Relaxed structures: TaC

In strained TaC, one C atom in 16 was replaced by B, N or P. All runs used one cell of 32 atoms, in which the atoms and the lattice normal to the strained plane relaxed.

TaC (I4/mmm), under -1.6% of biaxial strain in the (001) plane, relaxed in PBEsol (VASP):
{"group": "I4/mmm", "cell": {"a": 3.092, "c": 4.463}, "sites": [["C", "2b", 0, 0, 0.5], ["Ta", "2a", 0, 0, 0]]}

TaC (I4/mmm), under -1.6% of biaxial strain in the (001) plane, relaxed in r2SCAN (VASP):
{"group": "I4/mmm", "cell": {"a": 3.092, "c": 4.497}, "sites": [["C", "2b", 0, 0, 0.5], ["Ta", "2a", 0, 0, 0]]}

B substituting for C in TaC (I4/mmm), under -1.6% of biaxial strain in the (001) plane, 1 in 16, relaxed in PBEsol (VASP):
{"group": "I4/mmm", "cell": {"a": 8.744, "c": 8.955}, "sites": [["B", "2a", 0, 0, 0], ["C", "2b", 0, 0, 0.5], ["C", "4c", 0, 0.5, 0], ["C", "8h", 0.2497, 0.2497, 0.5], ["C", "16n", 0, 0.2503, 0.2503], ["Ta", "4d", 0, 0.5, 0.25], ["Ta", "4e", 0, 0, 0.2506], ["Ta", "8f", 0.25, 0.25, 0.25], ["Ta", "8i", 0, 0.2513, 0], ["Ta", "8j", 0, 0.2499, 0.5]]}

N substituting for C in TaC (I4/mmm), under -1.6% of biaxial strain in the (001) plane, 1 in 16, relaxed in PBEsol (VASP):
{"group": "I4/mmm", "cell": {"a": 8.744, "c": 8.919}, "sites": [["C", "2b", 0, 0, 0.5], ["C", "4c", 0, 0.5, 0], ["C", "8h", 0.2494, 0.2494, 0], ["C", "16n", 0, 0.2494, 0.2493], ["N", "2a", 0, 0, 0], ["Ta", "4d", 0, 0.5, 0.25], ["Ta", "4e", 0, 0, 0.2584], ["Ta", "8f", 0.25, 0.25, 0.25], ["Ta", "8i", 0, 0.2549, 0], ["Ta", "8j", 0, 0.2505, 0.5]]}

P substituting for C in TaC (I4/mmm), under -1.6% of biaxial strain in the (001) plane, 1 in 16, relaxed in PBEsol (VASP):
{"group": "I4/mmm", "cell": {"a": 8.744, "c": 9.04}, "sites": [["C", "2b", 0, 0, 0.5], ["C", "4c", 0, 0.5, 0], ["C", "8h", 0.25, 0.25, 0.5], ["C", "16n", 0, 0.2499, 0.25], ["P", "2a", 0, 0, 0], ["Ta", "4d", 0, 0.5, 0.25], ["Ta", "4e", 0, 0, 0.2689], ["Ta", "8f", 0.25, 0.25, 0.25], ["Ta", "8i", 0, 0.2674, 0], ["Ta", "8j", 0, 0.2494, 0.5]]}

P substituting for C in TaC (I4/mmm), under -1.6% of biaxial strain in the (001) plane, 1 in 16, relaxed in r2SCAN (VASP):
{"group": "I4/mmm", "cell": {"a": 8.744, "c": 9.124}, "sites": [["C", "2b", 0, 0, 0.5], ["C", "4c", 0, 0.5, 0], ["C", "8h", 0.2499, 0.2499, 0.5], ["C", "16n", 0, 0.2499, 0.25], ["P", "2a", 0, 0, 0], ["Ta", "4d", 0, 0.5, 0.25], ["Ta", "4e", 0, 0, 0.2702], ["Ta", "8f", 0.25, 0.25, 0.25], ["Ta", "8i", 0, 0.2677, 0], ["Ta", "8j", 0, 0.2493, 0.5]]}
